Triclinic AlGa3PAs2Sb from first principles

This crystal was modelled from Ga4PAs2Sb (I-4; itself made from GaSb by substitution) by replacing 25% of the Ga by Al in an ordered pattern.

How was it computed?
Structure relaxed by HSE06 in a DFT program. Relaxed separately: r2SCAN and the machine-learned potential SevenNet-0+D3(BJ).

Computing times, on virtual CPUs of a shared AMD EPYC server
Method | k-points | One run
HSE06 | 3×3×3 | 82 s on 1 CPU
r2SCAN | 7×7×7 | 4.9 min on 1 CPU
SevenNet-0+D3(BJ) | n/a | under 1 s on 1 CPU
One run is the wall time to compute the 8-atom cell from scratch, at fixed geometry with those k-points, plus any analysis of its bands, orbitals and charges, which differs between methods. Semilocal runs correct the energies, forces and stresses of HSE06 for a coarse k-mesh, and a single run's time leaves them out.

Spin-orbit coupling is left out of the properties listed below, though the crystal holds Sb. The formation energy's elemental references include orthorhombic P. The HSE06 k-mesh is coarse, which can put its gap about 0.05 eV off.

Where are the atoms?
The crystal is triclinic (P1). Its primitive cell in extended XYZ format, in Å:
8
Lattice="-0.0005 5.7371 -4.0604 -0.0003 5.7397 4.064 4.0628 -5.7386 -0.0017" pbc="T T T"
P 2.027 2.869 -2.03
Al 4.009 -1.521 1.929
Ga 0.053 4.239 -1.934
Ga 1.938 7.245 0.055
Ga 2.124 1.507 -0.049
As 4.062 0.001 0.007
As 2.035 2.874 2.032
Sb 4.062 -0.001 4.058

What does the calculation predict?
Band gap (eV): HSE06 gives 1.42, r2SCAN gives 1.05
Formation energy (eV/atom): HSE06 gives −0.428, r2SCAN gives −0.422, SevenNet-0+D3(BJ) gives −0.296
Volume per atom (Å³): HSE06 gives 23.67, r2SCAN gives 23.56, SevenNet-0+D3(BJ) gives 23.30
Bulk modulus (GPa): SevenNet-0+D3(BJ) gives 66

In HSE06 the gap is direct. PBEsol in a DFT program disagrees on the band gap, giving 0.63 eV.

What is known of its stability?
At 0 K, HSE06 finds no imaginary vibration at the zone centre.